Relaxed structures: In3NAs2

Films of In3NAs2 with (11-20) faces were cut to different thicknesses. Each has the bulk's composition, and bare surfaces. Indices refer to the conventional cell of the ordered crystal (P3m1). The in-plane lattice was held at the bulk's, and all atoms relaxed.

In3NAs2 (P3m1), relaxed in PBEsol (VASP):
{"group": "P3m1", "cell": {"a": 4.028, "c": 10.085}, "sites": [["As", "1b", "1/3", "2/3", 0.6778], ["As", "1c", "2/3", "1/3", 0.3136], ["In", "1a", 0, 0, 0.7867], ["In", "1b", "1/3", "2/3", 0.4198], ["In", "1c", "2/3", "1/3", 0.0513], ["N", "1a", 0, 0, 0.0007]]}

The (11-20) surface of In3NAs2 (P3m1), 4.0 Å film, relaxed in PBEsol (VASP):
12
Lattice="10.0855 0 0 0 6.9774 0 0 0 15.0143" pbc="T T F"
As 3.423 1.536 5.984
As 6.908 5.828 6.061
In 5.746 0.98 7.09
N 0.187 3.68 7.202
In 9.227 5.475 7.248
In 2.244 3.433 7.36
In 2.244 6.922 7.654
N 0.187 0.191 7.812
In 9.227 1.986 7.766
In 5.746 4.469 7.924
As 6.908 2.339 8.953
As 3.423 5.025 9.03

The (11-20) surface of In3NAs2 (P3m1), 6.0 Å film, relaxed in PBEsol (VASP):
18
Lattice="10.0855 0 0 0 6.9774 0 0 0 17.0286" pbc="T T F"
As 3.095 1.051 6.066
As 6.939 5.716 6.07
In 5.662 0.941 6.681
In 2.172 3.374 6.763
N 0.119 3.701 6.867
In 9.411 5.656 6.982
N 0.077 0.151 8.514
In 2.288 0.235 8.514
As 6.869 2.393 8.514
In 9.544 2.38 8.514
As 3.485 4.86 8.514
In 6.146 4.921 8.514
In 9.411 5.656 10.047
N 0.119 3.701 10.162
In 5.662 0.941 10.347
In 2.172 3.374 10.266
As 3.095 1.051 10.962
As 6.939 5.716 10.959

The (11-20) surface of In3NAs2 (P3m1), 8.1 Å film, relaxed in PBEsol (VASP):
24
Lattice="10.0855 0 0 0 6.9774 0 0 0 19.0429" pbc="T T F"
As 3.122 1.096 5.946
As 6.945 5.703 6.005
In 5.656 0.886 6.733
In 2.163 3.328 6.865
N 0.127 3.716 7.091
In 9.302 5.627 7.206
In 2.251 0.163 8.302
In 5.988 4.777 8.297
As 6.901 2.341 8.507
N 0.076 0.112 8.577
In 9.565 2.332 8.571
As 3.375 4.806 8.589
As 3.375 1.318 10.454
N 0.076 3.601 10.466
As 6.901 5.83 10.536
In 9.565 5.821 10.472
In 5.988 1.288 10.746
In 2.251 3.651 10.741
In 9.302 2.138 11.837
N 0.127 0.227 11.952
In 2.163 6.816 12.177
In 5.656 4.375 12.309
As 6.945 2.214 13.038
As 3.122 4.584 13.096
